Relaxed structures from a DFT study of interstitial Mg in SiO2 (P3221)

They can include metastable forms and reference structures, such as a clean host or a free molecule. Learned potentials proposed many of the starting structures, and made any amorphous part.

A periodic cell (1 Mg, 48 O and 24 Si atoms, charge +2), relaxed in HSE06:
73
Lattice="-4.9196 -8.521 0 -9.8392 0 0 0 0 -10.8317" pbc="T T T"
Si -3.624 -6.205 -10.825
O -7.073 -5.959 -10.196
O -4.692 -1.976 -10.199
O -9.535 -1.815 -10.196
O -12.071 -5.784 -10.112
Mg -4.936 -0.006 -9.905
O -7.139 -2.73 -9.759
O -4.618 -6.717 -9.673
O -9.622 -6.552 -9.68
O -2.146 -2.572 -9.666
Si -6.058 -6.447 -9.024
Si -11.083 -6.252 -8.958
Si -3.58 -2.353 -9.022
Si -8.534 -2.317 -9.046
O -11.392 -7.814 -8.517
O -6.595 -7.824 -8.392
O -9.086 -3.631 -8.315
O -4.022 -3.606 -8.17
O -3.668 -0.893 -8.25
O -8.299 -1.117 -8.006
O -6.001 -5.315 -7.892
O -10.997 -5.286 -7.715
Si -12.364 -8.479 -7.316
Si -7.612 -8.436 -7.31
Si -5.076 -4.26 -7.111
Si -9.988 -4.174 -7.096
O -13.326 -7.346 -6.716
O -8.599 -7.318 -6.717
O -6.006 -3.087 -6.544
O -10.885 -3.013 -6.477
O -6.485 -0.546 -6.176
O -1.899 -0.637 -6.129
O -9.068 -4.849 -5.976
O -4.233 -4.966 -5.942
Si -8.589 -6.291 -5.454
Si -13.513 -6.382 -5.417
Si -6.09 -1.925 -5.428
Si -1.218 -1.879 -5.351
O -7.099 -6.16 -4.875
O -12.083 -6.182 -4.72
O -4.655 -1.699 -4.741
O -9.64 -1.494 -4.682
O -4.704 -7.012 -4.335
O -9.565 -6.829 -4.293
O -7.178 -2.341 -4.327
O -2.189 -2.392 -4.179
Si -6.136 -6.647 -3.685
Si -11.002 -6.6 -3.611
Si -3.672 -2.243 -3.588
Si -8.6 -2.134 -3.615
O -4.152 -3.684 -3.061
O -9.156 -3.552 -3.093
O -11.401 -7.978 -2.864
O -6.797 -7.898 -2.905
O -5.998 -5.496 -2.569
O -10.922 -5.438 -2.496
O -8.397 -1.176 -2.314
O -3.668 -1.212 -2.329
Si -9.994 -4.264 -1.925
Si -5.086 -4.348 -1.946
Si -2.687 -0.092 -1.729
Si -7.438 -0.038 -1.72
O -6.082 -3.22 -1.334
O -10.923 -3.214 -1.143
O -13.217 -7.398 -1.038
O -8.941 -4.916 -0.865
O -8.581 -7.626 -0.805
O -4.194 -4.899 -0.722
O -1.681 -0.706 -0.637
O -6.469 -0.697 -0.515
Si -6.158 -2.261 -0.086
Si -8.502 -6.177 -0.022
Si -10.976 -2.081 -0.011

A periodic cell (1 Mg, 48 O and 24 Si atoms, charge +1, net moment 1 μB), relaxed in HSE06:
73
Lattice="-4.9196 -8.521 0 -9.8392 0 0 0 0 -10.8317" pbc="T T T"
Si -8.67 -6.219 -10.824
Si -6.189 -2.091 -10.753
O -9.498 -1.871 -10.624
O -7.218 -5.932 -10.154
O -12.052 -6.083 -10.115
O -4.752 -1.903 -10.051
O -2.139 -2.33 -9.798
O -4.704 -6.733 -9.747
O -9.592 -6.794 -9.627
O -7.268 -2.543 -9.607
Si -6.119 -6.42 -9.089
Si -8.804 -1.889 -9.125
Si -11.051 -6.608 -8.977
Si -3.544 -2.201 -9.047
O -9.311 -3.453 -8.507
O -11.55 -7.997 -8.332
O -3.803 -3.611 -8.274
O -6.553 -7.702 -8.247
O -5.992 -5.098 -8.06
O -3.483 -1.044 -7.93
O -10.97 -5.476 -7.81
Mg -7.43 -3.615 -7.728
O -8.06 -1.609 -7.507
Si -10.105 -4.229 -7.316
Si -7.477 -8.487 -7.184
Si -4.813 -4.268 -7.239
Si -7.416 -0.175 -7.102
O -5.821 -3.133 -6.59
O -13.417 -7.652 -6.52
O -8.439 -7.399 -6.491
O -8.79 -4.793 -6.441
O -10.996 -3.251 -6.428
O -4.109 -5.12 -6.121
O -1.625 -0.683 -6.083
O -6.364 -0.575 -5.937
Si -8.468 -6.137 -5.504
Si -13.486 -6.494 -5.403
Si -10.967 -2.03 -5.354
Si -5.937 -2.007 -5.357
O -7.021 -5.838 -4.865
O -12.049 -6.219 -4.772
O -9.471 -1.831 -4.805
O -4.474 -1.842 -4.767
O -9.529 -6.435 -4.351
O -4.699 -6.871 -4.256
O -7.02 -2.595 -4.324
O -2.071 -2.446 -4.117
Si -6.134 -6.471 -3.655
Si -10.965 -6.486 -3.619
Si -8.456 -2.273 -3.629
Si -3.551 -2.272 -3.514
O -6.849 -7.804 -3.116
O -11.269 -7.876 -2.857
O -9 -3.597 -2.894
O -4.143 -3.637 -2.922
O -8.31 -1.065 -2.588
O -10.999 -5.306 -2.538
O -5.991 -5.42 -2.447
O -3.624 -1.126 -2.387
Si -7.631 -8.433 -1.856
Si -12.33 -8.513 -1.804
Si -5.079 -4.274 -1.776
Si -10.075 -4.194 -1.839
O -11.121 -3.065 -1.352
O -13.309 -7.378 -1.203
O -8.551 -7.313 -1.163
O -6.064 -3.197 -1.09
O -1.663 -0.484 -0.775
O -9.269 -4.859 -0.601
O -4.116 -4.888 -0.641
O -6.624 -0.688 -0.579
Si -1.198 -1.922 -0.218
Si -13.457 -6.286 -0.031

A periodic cell (1 Mg, 48 O and 24 Si atoms), relaxed in HSE06:
73
Lattice="-4.9196 -8.521 0 -9.8392 0 0 0 0 -10.8317" pbc="T T T"
Si -6.129 -1.985 -10.82
Mg -2.315 -3.806 -10.639
O -7.054 -6.258 -10.197
Si -1.205 -0.713 -10.198
O -11.986 -5.833 -10.141
O -4.711 -1.673 -10.123
O -9.581 -1.474 -10.138
O -4.446 -6.976 -9.713
O -9.565 -6.719 -9.733
O -7.178 -2.441 -9.704
O -2.221 -2.072 -9.643
Si -6 -6.911 -9.115
Si -8.617 -2.139 -9.052
Si -10.953 -6.477 -8.999
Si -3.68 -1.941 -8.915
O -9.206 -3.532 -8.485
O -11.556 -7.845 -8.435
O -5.734 -5.395 -8.319
O -3.968 -3.421 -8.341
O -3.643 -0.755 -7.859
O -10.896 -5.363 -7.84
O -8.438 -1.141 -7.796
O -6.333 -7.686 -7.703
Si -5.01 -4.323 -7.418
Si -10.026 -4.136 -7.24
Si -7.447 -0.026 -7.21
Si -7.577 -8.346 -6.964
O -6.038 -3.275 -6.716
O -11.02 -3.016 -6.647
O -8.533 -7.161 -6.473
O -13.243 -7.457 -6.445
O -4.111 -4.95 -6.223
O -6.408 -0.723 -6.198
O -9.069 -4.651 -6.051
O -2.05 -0.697 -5.763
Si -6.091 -2.164 -5.541
Si -3.615 -6.245 -5.417
Si -8.551 -6.01 -5.355
Si -1.288 -2.048 -5.353
O -4.652 -2.052 -4.833
O -9.663 -1.74 -4.773
O -12.057 -5.917 -4.685
O -7.099 -5.74 -4.706
O -7.193 -2.541 -4.427
O -4.692 -6.69 -4.3
O -9.545 -6.57 -4.236
O -2.183 -2.741 -4.207
Si -8.603 -2.286 -3.683
Si -11.009 -6.487 -3.596
Si -6.128 -6.448 -3.624
Si -3.644 -2.397 -3.631
O -6.78 -7.83 -3.155
O -11.472 -7.958 -3.114
O -9.102 -3.66 -3.02
O -4.146 -3.734 -2.883
O -3.607 -1.181 -2.579
O -8.431 -1.15 -2.545
O -10.896 -5.528 -2.326
O -5.948 -5.523 -2.296
Si -2.663 -0.03 -1.951
Si -7.468 -0.031 -1.934
Si -9.949 -4.308 -1.786
Si -5.07 -4.319 -1.722
O -13.225 -7.325 -1.272
O -8.553 -7.519 -1.181
O -10.914 -3.33 -1.052
O -5.969 -3.179 -1.061
O -1.584 -0.646 -0.956
O -8.848 -4.958 -0.768
O -6.576 -0.645 -0.744
O -4.021 -4.861 -0.545
Si -8.487 -6.35 -0.065
Si -13.387 -6.358 -0.016

A periodic cell (1 Mg, 48 O and 24 Si atoms, charge +2), relaxed in DD-RSH-CAM:
73
Lattice="-4.9196 -8.521 0 -9.8392 0 0 0 0 -10.8317" pbc="T T T"
Si -3.637 -6.239 -10.826
O -7.144 -5.963 -10.14
O -12.135 -5.821 -10.057
O -4.752 -1.959 -10.13
O -9.606 -1.826 -10.135
Mg -4.927 -0.004 -9.906
O -7.206 -2.696 -9.812
O -4.689 -6.705 -9.734
O -9.677 -6.567 -9.748
O -2.218 -2.567 -9.721
Si -6.076 -6.414 -9.028
Si -11.088 -6.258 -8.973
Si -8.549 -2.285 -9.045
Si -3.599 -2.319 -9.018
O -11.367 -7.79 -8.484
O -6.582 -7.752 -8.337
O -9.058 -3.561 -8.26
O -3.615 -0.851 -8.301
O -4.013 -3.518 -8.111
O -8.263 -1.072 -8.067
O -5.941 -5.254 -7.957
O -10.934 -5.258 -7.785
Si -12.331 -8.488 -7.326
Si -7.585 -8.441 -7.32
Si -5.043 -4.254 -7.112
Si -9.953 -4.185 -7.101
O -13.273 -7.394 -6.671
O -8.564 -7.377 -6.671
O -5.968 -3.138 -6.476
O -10.836 -3.078 -6.41
O -1.876 -0.716 -6.211
O -6.464 -0.615 -6.237
O -4.212 -5.026 -6.005
O -9.048 -4.917 -6.034
Si -8.611 -6.328 -5.453
Si -13.531 -6.415 -5.419
Si -6.111 -1.948 -5.428
Si -1.231 -1.909 -5.362
O -7.167 -6.188 -4.813
O -12.155 -6.211 -4.659
O -4.732 -1.703 -4.681
O -9.706 -1.51 -4.633
O -4.771 -7 -4.388
O -9.642 -6.826 -4.352
O -7.251 -2.31 -4.389
O -2.257 -2.361 -4.239
Si -6.148 -6.617 -3.675
Si -11.024 -6.577 -3.611
Si -3.694 -2.205 -3.587
Si -8.618 -2.102 -3.615
O -4.13 -3.615 -3.003
O -9.134 -3.493 -3.031
O -11.383 -7.909 -2.805
O -6.777 -7.817 -2.824
O -10.885 -5.386 -2.563
O -5.943 -5.434 -2.634
O -3.634 -1.151 -2.375
O -8.349 -1.128 -2.361
Si -9.962 -4.269 -1.925
Si -5.047 -4.338 -1.941
Si -2.661 -0.086 -1.718
Si -7.408 -0.032 -1.71
O -6.02 -3.253 -1.264
O -10.863 -3.272 -1.079
O -13.181 -7.446 -0.976
O -8.931 -5.001 -0.925
O -4.162 -4.968 -0.777
O -8.527 -7.668 -0.749
O -1.666 -0.776 -0.693
O -6.447 -0.725 -0.547
Si -6.165 -2.258 -0.072
Si -8.519 -6.208 -0.025
Si -10.995 -2.114 -0.007

A periodic cell (1 Mg, 48 O and 24 Si atoms, charge +1, net moment 1 μB), relaxed in DD-RSH-CAM:
73
Lattice="-4.9196 -8.521 0 -9.8392 0 0 0 0 -10.8317" pbc="T T T"
Si -8.688 -6.242 -10.818
Si -6.179 -2.107 -10.761
O -9.559 -1.933 -10.533
O -7.297 -5.935 -10.077
O -12.14 -6.095 -10.038
O -4.795 -1.889 -10.002
O -2.217 -2.353 -9.853
O -4.786 -6.712 -9.802
O -9.677 -6.775 -9.687
O -7.275 -2.537 -9.65
Si -6.146 -6.385 -9.082
Si -8.767 -1.909 -9.11
Si -11.079 -6.579 -8.967
Si -3.564 -2.167 -9.046
O -9.271 -3.426 -8.442
O -11.546 -7.939 -8.276
O -6.524 -7.627 -8.186
O -3.831 -3.517 -8.211
O -5.968 -5.048 -8.113
O -3.427 -0.971 -8.007
O -10.939 -5.435 -7.848
Mg -7.395 -3.589 -7.752
O -7.99 -1.594 -7.546
Si -10.067 -4.237 -7.302
Si -7.441 -8.477 -7.193
Si -4.819 -4.262 -7.246
Si -7.376 -0.178 -7.09
O -5.838 -3.183 -6.553
O -13.371 -7.71 -6.455
O -8.78 -4.855 -6.477
O -8.383 -7.438 -6.446
O -10.921 -3.282 -6.384
O -4.112 -5.191 -6.218
O -1.614 -0.748 -6.151
O -6.326 -0.625 -5.967
Si -8.494 -6.162 -5.514
Si -13.516 -6.511 -5.418
Si -10.972 -2.044 -5.362
Si -5.959 -2.041 -5.356
O -7.109 -5.84 -4.802
O -9.522 -1.814 -4.756
O -12.14 -6.208 -4.712
O -4.532 -1.907 -4.724
O -9.622 -6.451 -4.45
O -7.085 -2.574 -4.372
O -4.778 -6.837 -4.331
O -2.117 -2.429 -4.174
Si -6.156 -6.434 -3.654
Si -10.996 -6.458 -3.64
Si -8.472 -2.236 -3.631
Si -3.553 -2.253 -3.517
O -6.815 -7.741 -3.046
O -11.279 -7.799 -2.818
O -4.094 -3.58 -2.848
O -8.985 -3.52 -2.848
O -10.934 -5.26 -2.612
O -8.259 -1.02 -2.639
O -5.945 -5.356 -2.51
O -3.577 -1.076 -2.449
Si -10.042 -4.194 -1.851
Si -12.303 -8.51 -1.807
Si -7.587 -8.439 -1.843
Si -5.035 -4.275 -1.773
O -11.085 -3.113 -1.318
O -13.272 -7.436 -1.131
O -8.484 -7.367 -1.087
O -5.994 -3.241 -1.031
O -1.641 -0.564 -0.814
O -4.093 -4.96 -0.695
O -9.246 -4.919 -0.667
O -6.598 -0.75 -0.644
Si -1.214 -1.974 -0.206
Si -13.482 -6.32 -0.019

A periodic cell (48 O and 24 Si atoms), relaxed in DD-RSH-CAM:
72
Lattice="-4.9196 -8.521 0 -9.8392 0 0 0 0 -10.8317" pbc="T T T"
O -7.128 -6.076 -10.154
O -12.046 -6.005 -10.153
O -4.668 -1.81 -10.162
O -9.58 -1.757 -10.148
O -9.598 -6.738 -9.738
O -4.652 -6.732 -9.736
O -7.13 -2.483 -9.744
O -2.199 -2.454 -9.724
Si -11.002 -6.469 -9.041
Si -6.057 -6.46 -9.041
Si -8.532 -2.217 -9.042
Si -3.609 -2.191 -9.037
O -11.5 -7.806 -8.339
O -6.501 -7.777 -8.272
O -9.024 -3.559 -8.347
O -4.053 -3.503 -8.261
O -5.934 -5.261 -8.01
O -3.488 -0.988 -8.004
O -10.861 -5.332 -7.936
O -8.393 -1.084 -7.933
Si -12.408 -8.502 -7.232
Si -7.481 -8.477 -7.233
Si -9.943 -4.238 -7.238
Si -5.026 -4.221 -7.227
O -13.338 -7.423 -6.526
O -8.413 -7.392 -6.544
O -5.967 -3.151 -6.52
O -10.866 -3.146 -6.545
O -4.151 -4.955 -6.119
O -9.027 -4.914 -6.124
O -6.566 -0.66 -6.127
O -1.691 -0.685 -6.118
Si -8.554 -6.264 -5.431
Si -3.648 -6.289 -5.42
Si -6.098 -2.006 -5.421
Si -1.183 -2.023 -5.428
O -12.087 -6.023 -4.712
O -7.151 -6.026 -4.722
O -9.625 -1.76 -4.715
O -4.692 -1.761 -4.718
O -4.697 -6.751 -4.314
O -9.619 -6.729 -4.345
O -2.239 -2.502 -4.337
O -7.158 -2.446 -4.317
Si -11.015 -6.484 -3.627
Si -6.101 -6.489 -3.619
Si -8.563 -2.206 -3.614
Si -3.637 -2.24 -3.628
O -11.481 -7.837 -2.93
O -6.592 -7.833 -2.929
O -9.038 -3.552 -2.913
O -4.124 -3.589 -2.942
O -10.862 -5.353 -2.516
O -5.968 -5.354 -2.511
O -8.426 -1.068 -2.507
O -3.486 -1.118 -2.51
Si -12.403 -8.509 -1.817
Si -9.938 -4.268 -1.812
Si -5.043 -4.258 -1.826
Si -2.57 -0.017 -1.82
O -8.419 -7.466 -1.104
O -13.309 -7.4 -1.125
O -10.86 -3.198 -1.082
O -5.961 -3.153 -1.143
O -9 -4.968 -0.73
O -4.125 -4.929 -0.71
O -6.57 -0.678 -0.706
O -1.627 -0.7 -0.732
Si -13.452 -6.267 -0.017
Si -8.538 -6.311 -0.015
Si -10.987 -2.03 -0.008
Si -6.083 -2.029 -0.022

A periodic cell (1 Mg, 48 O and 24 Si atoms), relaxed in HSE06:
73
Lattice="-4.9196 -8.521 0 -9.8392 0 0 0 0 -10.8317" pbc="T T T"
Si -6.144 -1.953 -10.802
Mg -2.299 -3.828 -10.634
O -7.073 -6.209 -10.159
Si -1.235 -0.71 -10.232
O -11.997 -5.858 -10.146
O -9.62 -1.476 -10.109
O -4.783 -1.58 -10.037
O -4.478 -6.964 -9.737
O -9.579 -6.739 -9.733
O -7.221 -2.439 -9.728
O -2.274 -2.079 -9.702
Si -6.008 -6.863 -9.103
Si -10.968 -6.499 -9.002
Si -8.643 -2.145 -9.044
Si -3.695 -1.944 -8.914
O -9.217 -3.546 -8.48
O -11.57 -7.863 -8.425
O -3.988 -3.433 -8.363
O -5.74 -5.388 -8.285
O -10.917 -5.375 -7.852
O -8.457 -1.149 -7.786
O -3.589 -0.809 -7.808
O -6.316 -7.696 -7.728
Si -5.006 -4.307 -7.405
Si -10.042 -4.154 -7.243
Si -7.473 -0.03 -7.199
Si -7.538 -8.358 -6.955
O -6.033 -3.265 -6.7
O -11.027 -3.027 -6.647
O -13.266 -7.446 -6.45
O -8.505 -7.183 -6.466
O -4.084 -4.926 -6.225
O -6.439 -0.719 -6.18
O -9.088 -4.681 -6.06
O -1.964 -0.671 -5.753
Si -6.081 -2.152 -5.527
Si -3.608 -6.228 -5.422
Si -8.551 -6.026 -5.355
Si -1.259 -2.055 -5.354
O -4.63 -2.014 -4.849
O -9.621 -1.788 -4.788
O -12.039 -5.917 -4.704
O -7.105 -5.721 -4.707
O -7.152 -2.55 -4.389
O -4.689 -6.648 -4.3
O -9.542 -6.601 -4.239
O -2.172 -2.729 -4.212
Si -8.582 -2.315 -3.674
Si -11.009 -6.505 -3.608
Si -6.127 -6.416 -3.625
Si -3.633 -2.377 -3.643
O -6.775 -7.799 -3.161
O -11.507 -7.966 -3.131
O -9.09 -3.691 -3.024
O -4.147 -3.708 -2.894
O -3.597 -1.158 -2.597
O -8.447 -1.173 -2.538
O -10.894 -5.551 -2.335
O -5.955 -5.484 -2.299
Si -2.631 -0.031 -1.962
Si -7.494 -0.037 -1.943
Si -9.945 -4.334 -1.793
Si -5.06 -4.292 -1.724
O -13.253 -7.332 -1.283
O -8.507 -7.546 -1.142
O -10.901 -3.356 -1.054
O -5.925 -3.149 -1.029
O -1.526 -0.674 -1.016
O -8.848 -4.985 -0.778
O -6.589 -0.628 -0.753
O -4.009 -4.855 -0.563
Si -8.489 -6.36 -0.05
Si -13.4 -6.357 -0.033

A periodic cell (1 Mg, 48 O and 24 Si atoms, charge +1, net moment 1 μB), relaxed in HSE06:
73
Lattice="-4.9196 -8.521 0 -9.8392 0 0 0 0 -10.8317" pbc="T T T"
Si -13.573 -6.48 -10.814
Si -1.119 -1.879 -10.743
O -4.419 -2.347 -10.547
Mg -3 -3.895 -10.319
O -9.447 -1.756 -10.244
O -7.195 -6.025 -10.119
O -12.266 -5.88 -9.989
O -4.809 -7.025 -9.78
O -9.732 -6.699 -9.805
O -6.976 -2.509 -9.72
O -2.186 -2.187 -9.553
Si -8.43 -2.252 -9.076
Si -6.161 -6.555 -9.007
Si -11.058 -6.432 -8.962
Si -3.793 -1.858 -8.929
O -8.998 -3.607 -8.422
O -4.009 -3.51 -8.442
O -11.494 -7.815 -8.304
O -6.747 -7.838 -8.254
O -5.822 -5.362 -7.998
O -10.932 -5.235 -7.899
O -8.389 -1.121 -7.939
O -3.464 -1.236 -7.436
Si -4.942 -4.21 -7.294
Si -9.958 -4.122 -7.229
Si -7.508 -0.008 -7.191
Si -7.574 -8.448 -7.005
O -13.387 -7.398 -6.581
O -5.936 -3.13 -6.638
O -10.837 -2.925 -6.617
O -8.584 -7.322 -6.448
O -4.042 -4.87 -6.128
O -9.067 -4.773 -6.06
O -6.636 -0.684 -6.02
O -1.625 -0.424 -5.87
Si -13.435 -6.259 -5.445
Si -8.559 -6.129 -5.366
Si -6.142 -2.097 -5.415
Si -1.17 -1.893 -5.381
O -11.988 -6.04 -4.771
O -7.05 -5.947 -4.834
O -9.585 -1.652 -4.682
O -4.761 -1.854 -4.634
O -7.223 -2.695 -4.361
O -4.617 -6.757 -4.303
O -2.227 -2.524 -4.326
O -9.495 -6.494 -4.108
Si -6.094 -6.586 -3.708
Si -11.005 -6.444 -3.566
Si -8.579 -2.267 -3.6
Si -3.645 -2.333 -3.591
O -6.686 -7.952 -3.106
O -11.38 -7.886 -2.964
O -4.087 -3.737 -2.897
O -9.334 -3.487 -2.866
O -6.004 -5.573 -2.456
O -8.274 -1.19 -2.451
O -11.11 -5.357 -2.359
O -3.522 -1.231 -2.417
Si -5.136 -4.384 -1.866
Si -2.6 -0.036 -1.868
Si -7.314 -0.087 -1.818
Si -10.129 -4.255 -1.716
O -6.166 -3.304 -1.283
O -13.188 -7.521 -1.095
O -8.433 -7.453 -1.136
O -11.129 -3.301 -0.78
O -1.526 -0.62 -0.797
O -9.052 -4.912 -0.728
O -6.341 -0.73 -0.708
O -4.213 -5.04 -0.634
Si -5.982 -2.188 -0.123
Si -8.59 -6.287 -0.036

A periodic cell (1 Mg, 48 O and 24 Si atoms), relaxed in DD-RSH-CAM:
73
Lattice="-4.9196 -8.521 0 -9.8392 0 0 0 0 -10.8317" pbc="T T T"
Si -6.161 -1.981 -10.797
Mg -2.304 -3.868 -10.644
Si -1.306 -0.754 -10.239
O -7.14 -6.198 -10.093
O -12.059 -5.868 -10.096
O -9.707 -1.498 -10.061
O -4.862 -1.603 -9.964
O -4.565 -6.948 -9.807
O -9.647 -6.721 -9.803
O -7.301 -2.402 -9.794
O -2.358 -2.124 -9.767
Si -6.025 -6.779 -9.093
Si -8.672 -2.108 -9.052
Si -10.979 -6.47 -9.008
Si -3.715 -1.94 -8.919
O -11.554 -7.796 -8.374
O -9.175 -3.485 -8.422
O -5.696 -5.335 -8.32
O -3.995 -3.384 -8.3
O -10.862 -5.327 -7.913
O -8.429 -1.082 -7.853
O -3.525 -0.789 -7.86
O -6.336 -7.612 -7.752
Si -4.976 -4.303 -7.391
Si -9.996 -4.156 -7.245
Si -7.444 -0.028 -7.205
Si -7.498 -8.361 -6.992
O -5.993 -3.325 -6.63
O -10.971 -3.079 -6.598
O -13.207 -7.497 -6.383
O -8.458 -7.244 -6.417
O -4.059 -5 -6.283
O -6.428 -0.792 -6.252
O -9.051 -4.751 -6.115
O -1.896 -0.701 -5.851
Si -6.11 -2.176 -5.525
Si -3.622 -6.259 -5.423
Si -8.56 -6.066 -5.363
Si -1.269 -2.072 -5.365
O -4.716 -2.013 -4.779
O -9.687 -1.804 -4.721
O -12.115 -5.924 -4.643
O -7.171 -5.755 -4.645
O -4.753 -6.635 -4.365
O -7.23 -2.531 -4.447
O -9.617 -6.584 -4.312
O -2.254 -2.693 -4.283
Si -8.599 -2.28 -3.663
Si -11.028 -6.47 -3.612
Si -6.133 -6.401 -3.62
Si -3.66 -2.334 -3.642
O -11.477 -7.906 -3.081
O -6.728 -7.764 -3.089
O -9.069 -3.618 -2.954
O -4.124 -3.622 -2.825
O -8.401 -1.114 -2.589
O -3.555 -1.103 -2.649
O -10.854 -5.489 -2.393
O -5.887 -5.445 -2.347
Si -2.595 -0.038 -1.951
Si -7.448 -0.034 -1.939
Si -9.898 -4.342 -1.779
Si -5.024 -4.284 -1.715
O -13.182 -7.367 -1.221
O -8.444 -7.589 -1.094
O -10.826 -3.436 -0.954
O -5.885 -3.203 -0.957
O -1.542 -0.745 -1.018
O -8.805 -5.063 -0.846
O -6.549 -0.701 -0.815
O -3.981 -4.893 -0.6
Si -13.413 -6.37 -0.028
Si -8.498 -6.389 -0.049

A periodic cell (1 Mg, 48 O and 24 Si atoms, charge +1, atomic moments summing to 0.5 μB), relaxed in r2SCAN:
73
Lattice="-4.9196 -8.521 0 -9.8392 0 0 0 0 -10.8317" pbc="T T T"
Si -10.886 -1.996 -10.783
O -4.635 -2.077 -10.319
O -7.259 -6.088 -10.066
O -12.177 -5.747 -10.088
O -9.425 -1.742 -10.146
O -9.799 -6.906 -9.86
O -4.718 -6.758 -9.723
O -2.055 -2.504 -9.606
Mg -5.455 -0.37 -9.534
O -6.866 -1.922 -9.302
Si -3.574 -2.391 -9.118
Si -6.126 -6.503 -8.99
Si -11.113 -6.3 -9.041
Si -8.437 -2.079 -8.905
O -11.599 -7.745 -8.399
O -6.597 -7.885 -8.309
O -8.806 -3.544 -8.335
O -3.989 -3.655 -8.237
O -3.761 -0.969 -8.241
O -10.737 -5.266 -7.914
O -5.983 -5.336 -7.884
O -8.628 -0.968 -7.737
Si -2.758 -0.009 -7.31
Si -12.524 -8.394 -7.159
Si -9.778 -4.17 -7.208
Si -5.068 -4.224 -7.157
O -8.657 -7.413 -6.679
O -13.394 -7.198 -6.577
O -10.735 -3.054 -6.585
O -5.986 -3.018 -6.619
O -8.922 -4.882 -6.053
O -1.967 -0.764 -6.144
O -6.553 -0.509 -6.114
O -4.234 -4.819 -5.909
Si -8.54 -6.331 -5.463
Si -1.196 -1.986 -5.422
Si -6.099 -1.92 -5.434
Si -3.632 -6.189 -5.316
O -7.021 -6.291 -4.935
O -11.985 -6.024 -4.733
O -4.67 -1.736 -4.711
O -9.67 -1.56 -4.67
O -7.207 -2.408 -4.382
O -2.188 -2.613 -4.327
O -4.578 -6.837 -4.181
O -9.514 -6.741 -4.248
Si -6.097 -6.663 -3.665
Si -10.97 -6.528 -3.583
Si -3.625 -2.375 -3.644
Si -8.596 -2.169 -3.609
O -4.09 -3.848 -3.163
O -6.613 -8.024 -2.979
O -9.097 -3.588 -3.014
O -11.421 -7.925 -2.91
O -6.136 -5.472 -2.575
O -10.935 -5.392 -2.437
O -3.467 -1.345 -2.4
O -8.4 -1.14 -2.377
Si -5.126 -4.338 -2.025
Si -9.977 -4.249 -1.835
Si -2.589 -0.139 -1.799
Si -7.402 -0.051 -1.732
O -5.937 -3.02 -1.604
O -8.483 -7.533 -1.145
O -10.854 -3.119 -1.102
O -13.202 -7.411 -1.039
O -4.301 -4.938 -0.765
O -9.048 -4.954 -0.705
O -6.469 -0.745 -0.575
O -1.629 -0.637 -0.593
Si -8.599 -6.345 -0.065
Si -6.248 -2.405 -0.099
Si -3.698 -6.221 -0.019
